Relaxed structures: InGaAl3Sb5

Films of InGaAl3Sb5 with (11-20) faces were cut to different thicknesses. Each has the bulk's composition, and bare surfaces. Indices refer to the conventional cell of the ordered crystal (R3m). The in-plane lattice was held at the bulk's, and all atoms relaxed.

InGaAl3Sb5 (R3m), relaxed in HSE06:
{"group": "R3m", "cell": {"a": 4.412, "c": 54.033}, "sites": [["Al", "3a", 0, 0, 0.2006], ["Al", "3a", 0, 0, 0.5994], ["Al", "3a", 0, 0, 0.8017], ["Ga", "3a", 0, 0, 0.9981], ["In", "3a", 0, 0, 0.4002], ["Sb", "3a", 0, 0, 0.0471], ["Sb", "3a", 0, 0, 0.2501], ["Sb", "3a", 0, 0, 0.4525], ["Sb", "3a", 0, 0, 0.6489], ["Sb", "3a", 0, 0, 0.8512]]}

InGaAl3Sb5 (R3m), relaxed in PBEsol:
{"group": "R3m", "cell": {"a": 4.401, "c": 53.831}, "sites": [["Al", "3a", 0, 0, 0.1984], ["Al", "3a", 0, 0, 0.4005], ["Al", "3a", 0, 0, 0.7994], ["Ga", "3a", 0, 0, 0.0019], ["In", "3a", 0, 0, 0.5998], ["Sb", "3a", 0, 0, 0.1488], ["Sb", "3a", 0, 0, 0.351], ["Sb", "3a", 0, 0, 0.5476], ["Sb", "3a", 0, 0, 0.7498], ["Sb", "3a", 0, 0, 0.9529]]}

The (11-20) surface of InGaAl3Sb5 (R3m), 4.4 Å film, relaxed in HSE06:
20
Lattice="18.1899 0.0028 0 -1.0715 7.567 0 0 0 15.2006" pbc="T T F"
Sb 1.835 4.274 6.047
Sb 5.271 7.45 6.239
Sb 16.948 1.255 6.27
Sb 9.503 2.862 6.267
Sb 12.681 5.859 6.265
Ga -0.428 3.587 7.232
Al 14.62 0.562 7.337
Al 7.19 2.146 7.347
Al 10.37 5.132 7.336
In 2.787 6.611 7.294
Al 10.905 1.349 7.865
In 3.323 2.828 7.907
Al 14.084 4.345 7.863
Al 6.654 5.93 7.854
Ga -0.963 7.37 7.968
Sb 13.217 2.076 8.936
Sb 16.412 5.039 8.93
Sb 8.967 6.646 8.934
Sb 5.807 3.667 8.962
Sb 2.371 0.491 9.154

The (11-20) surface of InGaAl3Sb5 (R3m), 4.4 Å film, relaxed in PBEsol:
20
Lattice="18.1227 -0.0001 0 -1.0687 7.5474 0 0 0 15.2006" pbc="T T F"
Sb 1.821 4.26 6.053
Sb 9.462 2.858 6.25
Sb 12.624 5.859 6.248
Sb 5.247 7.428 6.227
Sb 16.879 1.268 6.272
Ga -0.422 3.581 7.256
In 2.786 6.579 7.309
Al 14.568 0.559 7.365
Al 7.173 2.123 7.368
Al 10.335 5.111 7.355
Al 10.869 1.337 7.846
Al 14.034 4.332 7.835
Al 6.639 5.896 7.832
In 3.32 2.805 7.891
Ga -0.956 7.354 7.945
Sb 16.344 5.042 8.929
Sb 13.158 2.085 8.953
Sb 5.781 3.654 8.974
Sb 8.928 6.631 8.951
Sb 2.355 0.486 9.148

The (11-20) surface of InGaAl3Sb5 (R3m), 4.4 Å film, relaxed in r2SCAN:
20
Lattice="18.2072 0.003 0 -1.0724 7.5737 0 0 0 15.2006" pbc="T T F"
Sb 1.83 4.281 6.041
Sb 5.268 7.464 6.243
Sb 16.975 1.25 6.282
Sb 9.51 2.866 6.272
Sb 12.697 5.865 6.27
Ga -0.421 3.583 7.23
Al 14.641 0.56 7.341
Al 7.191 2.154 7.347
Al 10.381 5.138 7.335
In 2.783 6.616 7.299
Al 10.917 1.351 7.865
In 3.319 2.829 7.901
Al 14.105 4.346 7.859
Al 6.655 5.941 7.853
Ga -0.957 7.369 7.971
Sb 13.233 2.078 8.931
Sb 16.439 5.037 8.919
Sb 8.973 6.653 8.928
Sb 5.804 3.677 8.958
Sb 2.366 0.494 9.16

The (11-20) surface of InGaAl3Sb5 (R3m), 6.6 Å film, relaxed in HSE06:
30
Lattice="18.1899 0.0028 0 -1.0715 7.567 0 0 0 17.4011" pbc="T T F"
Sb 2.009 4.059 6.089
Sb 17.084 1.102 6.281
Sb 9.695 2.665 6.292
Sb 12.879 5.652 6.285
Sb 5.519 7.226 6.273
In 2.813 6.644 6.818
Ga -0.45 3.59 6.927
Al 14.594 0.559 6.988
Al 7.202 2.131 7.004
Al 10.389 5.124 6.999
Ga 17.876 0.175 8.701
Sb 2.356 0.505 8.701
Al 10.533 1.739 8.701
Sb 13.215 2.067 8.701
In 2.935 3.271 8.701
Sb 5.796 3.643 8.701
Al 13.711 4.735 8.701
Sb 16.395 5.065 8.701
Al 6.311 6.318 8.701
Sb 8.996 6.633 8.701
Al 14.594 0.559 10.414
Al 7.202 2.131 10.397
Al 10.389 5.124 10.402
Ga -0.45 3.59 10.474
In 2.813 6.644 10.583
Sb 17.084 1.102 11.12
Sb 9.695 2.665 11.109
Sb 12.879 5.652 11.116
Sb 5.519 7.226 11.128
Sb 2.009 4.059 11.312

The (11-20) surface of InGaAl3Sb5 (R3m), 6.6 Å film, relaxed in PBEsol:
30
Lattice="18.1227 -0.0001 0 -1.0687 7.5474 0 0 0 17.4011" pbc="T T F"
Sb 2 4.042 6.092
Sb 17.037 1.099 6.282
Sb 9.664 2.649 6.283
Sb 12.847 5.625 6.273
Sb 5.501 7.201 6.267
In 2.805 6.619 6.845
Ga -0.444 3.581 6.949
Al 14.554 0.545 7.013
Al 7.179 2.116 7.034
Al 10.366 5.098 7.027
Ga 17.784 0.185 8.701
Sb 2.327 0.51 8.701
Al 10.473 1.749 8.701
Sb 13.156 2.066 8.701
In 2.9 3.279 8.701
Sb 5.756 3.648 8.701
Al 13.641 4.737 8.701
Sb 16.327 5.058 8.701
Al 6.269 6.322 8.701
Sb 8.955 6.622 8.701
Al 14.554 0.545 10.388
Al 7.179 2.116 10.367
Al 10.366 5.098 10.374
Ga -0.444 3.581 10.452
In 2.805 6.619 10.556
Sb 17.037 1.099 11.119
Sb 9.664 2.649 11.118
Sb 12.847 5.625 11.128
Sb 5.501 7.201 11.135
Sb 2 4.042 11.309

The (11-20) surface of InGaAl3Sb5 (R3m), 6.6 Å film, relaxed in r2SCAN:
30
Lattice="18.2072 0.003 0 -1.0724 7.5737 0 0 0 17.4011" pbc="T T F"
Sb 2.003 4.062 6.084
Sb 17.104 1.107 6.283
Sb 9.703 2.667 6.289
Sb 12.894 5.658 6.28
Sb 5.523 7.23 6.269
In 2.812 6.651 6.816
Ga -0.449 3.592 6.927
Al 14.61 0.561 6.98
Al 7.207 2.13 6.996
Al 10.4 5.128 6.991
Ga 17.894 0.177 8.701
Sb 2.354 0.51 8.701
Al 10.545 1.739 8.701
Sb 13.232 2.067 8.701
In 2.929 3.282 8.701
Sb 5.8 3.641 8.701
Al 13.73 4.741 8.701
Sb 16.42 5.07 8.701
Al 6.316 6.32 8.701
Sb 9.006 6.635 8.701
Al 14.61 0.561 10.421
Al 7.207 2.13 10.405
Al 10.4 5.128 10.41
Ga -0.449 3.592 10.474
In 2.812 6.651 10.585
Sb 17.104 1.107 11.118
Sb 9.703 2.667 11.112
Sb 12.894 5.658 11.121
Sb 5.523 7.23 11.132
Sb 2.003 4.062 11.317

The (11-20) surface of InGaAl3Sb5 (R3m), 8.8 Å film, relaxed in HSE06:
40
Lattice="18.1899 0.0028 0 -1.0715 7.567 0 0 0 19.6017" pbc="T T F"
Sb 1.975 4.083 5.958
Sb 5.526 7.218 6.246
Sb 17.096 1.096 6.28
Sb 9.718 2.661 6.273
Sb 12.855 5.666 6.265
In 2.858 6.568 6.915
Ga -0.401 3.554 7.004
Al 14.65 0.508 7.113
Al 7.277 2.067 7.111
Al 10.422 5.074 7.125
In 3.049 3.167 8.431
Ga 17.992 0.087 8.597
Al 10.617 1.655 8.589
Al 13.783 4.661 8.571
Al 6.358 6.225 8.589
Sb 2.439 0.448 8.78
Sb 13.276 2.016 8.792
Sb 5.86 3.573 8.761
Sb 16.444 5.009 8.763
Sb 9.022 6.58 8.79
Sb 16.98 1.225 10.839
Sb 9.558 2.796 10.811
Sb 1.904 4.232 10.821
Sb 12.74 5.799 10.809
Sb 5.324 7.356 10.84
Al 14.318 0.877 11.031
Al 6.893 2.441 11.013
Ga 17.456 3.871 11.005
Al 10.081 5.439 11.013
In 2.513 6.95 11.171
Al 10.957 1.291 12.477
Al 14.115 4.291 12.488
Al 6.741 5.85 12.491
Ga -0.936 7.337 12.597
In 3.394 2.785 12.687
Sb 13.391 1.882 13.336
Sb 16.56 4.88 13.322
Sb 9.183 6.444 13.329
Sb 6.061 3.435 13.356
Sb 2.511 0.3 13.644

The (11-20) surface of InGaAl3Sb5 (R3m), 8.8 Å film, relaxed in PBEsol:
40
Lattice="18.1227 -0.0001 0 -1.0687 7.5474 0 0 0 19.6017" pbc="T T F"
Sb 1.961 4.072 5.953
Sb 5.502 7.198 6.24
Sb 17.051 1.091 6.293
Sb 9.689 2.65 6.263
Sb 12.811 5.648 6.253
Ga -0.388 3.54 7.031
In 2.852 6.536 6.953
Al 7.264 2.047 7.149
Al 14.616 0.489 7.154
Al 10.396 5.047 7.165
In 3.026 3.161 8.419
Ga 17.921 0.085 8.607
Al 10.567 1.659 8.587
Al 13.723 4.657 8.564
Al 6.314 6.22 8.589
Sb 2.424 0.447 8.8
Sb 13.223 2.016 8.803
Sb 5.826 3.572 8.766
Sb 16.382 4.996 8.768
Sb 8.976 6.568 8.801
Sb 16.917 1.222 10.834
Sb 9.51 2.795 10.801
Sb 1.89 4.221 10.802
Sb 12.689 5.79 10.798
Sb 5.291 7.345 10.836
Al 14.257 0.884 11.037
Al 6.848 2.446 11.012
Ga 17.386 3.858 10.995
Al 10.033 5.433 11.015
In 2.492 6.934 11.183
Al 10.93 1.273 12.437
Al 14.081 4.263 12.447
Al 6.729 5.821 12.452
In 3.386 2.762 12.649
Ga -0.923 7.314 12.57
Sb 13.345 1.874 13.349
Sb 16.516 4.865 13.309
Sb 9.155 6.423 13.339
Sb 6.037 3.424 13.361
Sb 2.495 0.299 13.649

The (11-20) surface of InGaAl3Sb5 (R3m), 8.8 Å film, relaxed in r2SCAN:
40
Lattice="18.2072 0.003 0 -1.0724 7.5737 0 0 0 19.6017" pbc="T T F"
Sb 1.969 4.085 5.949
Sb 5.528 7.223 6.244
Sb 17.122 1.098 6.29
Sb 9.729 2.661 6.272
Sb 12.871 5.672 6.262
In 2.856 6.572 6.911
Ga -0.398 3.556 7.001
Al 14.667 0.512 7.1
Al 7.28 2.07 7.093
Al 10.43 5.082 7.105
In 3.046 3.174 8.428
Ga 18.011 0.087 8.608
Al 10.628 1.656 8.593
Al 13.798 4.666 8.573
Al 6.361 6.23 8.592
Sb 5.865 3.574 8.75
Sb 2.437 0.45 8.778
Sb 13.292 2.017 8.783
Sb 16.464 5.014 8.753
Sb 9.031 6.583 8.779
Sb 17.001 1.227 10.848
Sb 9.568 2.796 10.823
Sb 1.901 4.236 10.823
Sb 12.756 5.804 10.819
Sb 5.328 7.361 10.852
Al 14.334 0.879 11.029
Al 6.897 2.443 11.01
Ga 17.474 3.874 10.994
Al 10.092 5.443 11.009
In 2.51 6.96 11.174
Al 10.966 1.296 12.497
Al 14.131 4.299 12.502
Al 6.744 5.857 12.508
Ga -0.934 7.343 12.601
In 3.392 2.785 12.691
Sb 13.408 1.885 13.34
Sb 16.586 4.885 13.312
Sb 9.193 6.448 13.33
Sb 6.064 3.436 13.358
Sb 2.505 0.298 13.653
